Relaxed structures: MgZnO2

In MgZnO2, every O atom was replaced by Se or Te. Each began in the structure of MgZnO2, and the atoms and the lattice relaxed within its symmetry.

MgZnTe2 (Cm), relaxed in PBEsol (VASP):
{"group": "Cm", "cell": {"a": 16.318, "b": 4.403, "c": 7.689, "beta": 117.45}, "sites": [["Mg", "2a", 0.2524, 0.5, 0.4204], ["Mg", "2a", 0.4954, 0.5, 0.3287], ["Te", "2a", 0.0614, 0, 0.7358], ["Te", "2a", 0.0616, 0.5, 0.2187], ["Te", "2a", 0.304, 0.5, 0.1238], ["Te", "2a", 0.3181, 0, 0.6648], ["Zn", "2a", 0.0014, 0.5, 0.8375], ["Zn", "2a", 0.245, 0, 0.9096]]}
